Relaxed structures: Ti2FePdSb2

In Ti2FePdSb2 at 2.5 GPa, every Sb atom was replaced by As or Bi. Each began in the structure of Ti2FePdSb2, and the atoms and the lattice relaxed at 2.5 GPa within its symmetry.

Ti2FePdAs2 (I-42d), at 2.5 GPa, relaxed in HSE06 (VASP):
{"group": "I-42d", "cell": {"a": 5.733, "c": 11.207}, "sites": [["As", "8d", 0.2318, 0.25, 0.125], ["Fe", "4a", 0, 0, 0], ["Pd", "4b", 0, 0, 0.5], ["Ti", "8d", 0.2299, 0.75, 0.125]]}

Ti2FePdAs2 (I-42d), at 2.5 GPa, relaxed in PBEsol (VASP):
{"group": "I-42d", "cell": {"a": 5.734, "c": 11.22}, "sites": [["As", "8d", 0.231, 0.25, 0.125], ["Fe", "4a", 0, 0, 0], ["Pd", "4b", 0, 0, 0.5], ["Ti", "8d", 0.2323, 0.75, 0.125]]}

Ti2FePdAs2 (I-42d), at 2.5 GPa, relaxed in r2SCAN (VASP):
{"group": "I-42d", "cell": {"a": 5.77, "c": 11.284}, "sites": [["As", "8d", 0.2304, 0.25, 0.125], ["Fe", "4a", 0, 0, 0], ["Pd", "4b", 0, 0, 0.5], ["Ti", "8d", 0.2321, 0.75, 0.125]]}

Ti2FePdBi2 (I-42d), at 2.5 GPa, relaxed in HSE06 (VASP):
{"group": "I-42d", "cell": {"a": 6.105, "c": 12.045}, "sites": [["Bi", "8d", 0.2373, 0.25, 0.125], ["Fe", "4a", 0, 0, 0], ["Pd", "4b", 0, 0, 0.5], ["Ti", "8d", 0.232, 0.75, 0.125]]}

Ti2FePdBi2 (I-42d), at 2.5 GPa, relaxed in PBEsol (VASP):
{"group": "I-42d", "cell": {"a": 6.101, "c": 12.049}, "sites": [["Bi", "8d", 0.2366, 0.25, 0.125], ["Fe", "4a", 0, 0, 0], ["Pd", "4b", 0, 0, 0.5], ["Ti", "8d", 0.2344, 0.75, 0.125]]}

Ti2FePdBi2 (I-42d), at 2.5 GPa, relaxed in r2SCAN (VASP):
{"group": "I-42d", "cell": {"a": 6.146, "c": 12.133}, "sites": [["Bi", "8d", 0.2366, 0.25, 0.125], ["Fe", "4a", 0, 0, 0], ["Pd", "4b", 0, 0, 0.5], ["Ti", "8d", 0.2338, 0.75, 0.125]]}
